Relaxed structures: Ga4AlAs2Sb3

In Ga4AlAs2Sb3, a fraction x of the As atoms was replaced by P. Every composition used one cell of 20 atoms with 4 of these sites, and the atoms and the lattice relaxed.

Ga4AlAs2Sb3 (P1), relaxed in PBE:
20
Lattice="-7.0564 2.1346 0.0083 -0.0021 8.5314 0.0006 -1.9133 -2.133 -9.0747" pbc="T T T"
Sb -6.414 0.001 -8.619
Sb -6.415 4.266 -8.619
Ga -5.83 2.133 -7.142
Ga -5.831 6.399 -7.142
Sb -3.187 2.133 -6.705
Sb -3.188 6.399 -6.705
Ga -2.454 0 -5.298
Ga -2.455 4.265 -5.298
As -7.01 2.134 -4.945
As -7.011 6.4 -4.944
Ga -6.313 4.266 -3.738
Ga -6.314 8.532 -3.738
As -3.851 4.268 -3.2
As -3.852 8.533 -3.2
Al -3.299 2.134 -1.955
Al -3.3 6.4 -1.955
Sb -0.669 2.133 -1.462
Sb -0.67 6.399 -1.461
Ga -0.058 4.266 -0.003
Ga -0.059 8.532 -0.003

Ga4AlP2Sb3 (P1), relaxed in PBE:
20
Lattice="-6.9231 2.0974 0.0081 -0.001 8.3862 0.0005 -1.8774 -2.0968 -8.9394" pbc="T T T"
Sb -6.29 0 -8.494
Sb -6.29 4.193 -8.494
Ga -5.755 2.096 -6.974
Ga -5.755 6.289 -6.974
Sb -3.118 2.097 -6.557
Sb -3.119 6.29 -6.556
Ga -2.35 0 -5.143
Ga -2.351 4.193 -5.143
P -6.856 2.097 -4.849
P -6.856 6.29 -4.849
Ga -6.148 4.193 -3.737
Ga -6.148 8.386 -3.737
P -3.785 4.194 -3.175
P -3.786 8.387 -3.174
Al -3.285 2.097 -2.002
Al -3.286 6.29 -2.002
Sb -0.671 2.097 -1.491
Sb -0.672 6.29 -1.491
Ga -0.086 4.193 -0.005
Ga -0.086 8.386 -0.004
